Relaxed structures: Zr2V2WRe

In Zr2V2WRe, every V atom was replaced by Cr, Nb or Ta. Each began in the structure of Zr2V2WRe, and the atoms and the lattice relaxed within its symmetry.

Zr2Cr2WRe (C2/m), held on the lattice of Zr2V2WRe, relaxed in PBEsol:
{"group": "C2/m", "cell": {"a": 8.978, "b": 5.233, "c": 5.216, "beta": 124.73}, "sites": [["Cr", "4f", 0.25, 0.25, 0.5], ["Re", "2c", 0, 0, 0.5], ["W", "2a", 0, 0, 0], ["Zr", "4i", 0.1242, 0.5, 0.8723]]}
